Tetragonal Y2V2O3S3 from first principles

Y2V2O3S3 was built from Y2Ni2O3S3 (P-4m2; itself made from LaAlO3 by substitution) by replacing Ni by V.

Quantum ESPRESSO relaxed the cell in PBEsol, with GBRV 1.5 ultrasoft PBEsol pseudopotentials, cutoffs of 45 Ry for the orbitals and 360 Ry for the density, and Gaussian smearing of 0.1 eV. A copy was also relaxed with the machine-learned potential CHGNet 0.3.0.

Computing times, on virtual CPUs of a shared server
Method | k-points | One run
PBEsol (Quantum ESPRESSO) | 9×9×3 | 2.2 min on 8 CPUs
CHGNet 0.3.0 | n/a | under 1 s on 1 CPU
One run is the wall time to compute the 10-atom cell from scratch, at fixed geometry with those k-points, plus any analysis of its bands, orbitals and charges, which differs between methods.

A machine-learned potential finds that this structure, once disturbed, distorts and gains at least 215 meV per atom. The formation energy's elemental references include the S8 molecule. The density of states is a broadened average over interpolated bands, and can be 20% or more from the value at the Fermi level itself. The spins were started parallel, and another order may lie lower.

data_Y2V2O3S3
_symmetry_space_group_name_H-M 'P-4m2'
_symmetry_Int_Tables_number 115
_cell_length_a 3.679
_cell_length_b 3.679
_cell_length_c 11.861
_cell_angle_alpha 90
_cell_angle_beta 90
_cell_angle_gamma 90
loop_
_atom_site_label
_atom_site_fract_x
_atom_site_fract_y
_atom_site_fract_z
O1 0.5 0 0.1299
O2 0 0 0
S1 0 0.5 0.2847
S2 0 0 0.5
V1 0 0 0.1707
Y1 0.5 0.5 0
Y2 0.5 0.5 0.5

Formation energy (eV/atom): PBEsol gives −1.975
Spin moment per atom (μB): PBEsol gives 0.38
Volume per atom (Å³): PBEsol gives 16.05, CHGNet 0.3.0 gives 17.86
Density of states at E_F (states/eV per atom): PBEsol gives 0.43

It has no band gap in PBEsol, and the states at the Fermi level are mainly V d.

At 0 K, CHGNet 0.3.0 finds it unstable, with imaginary vibration at the zone centre (down to 178i cm⁻¹).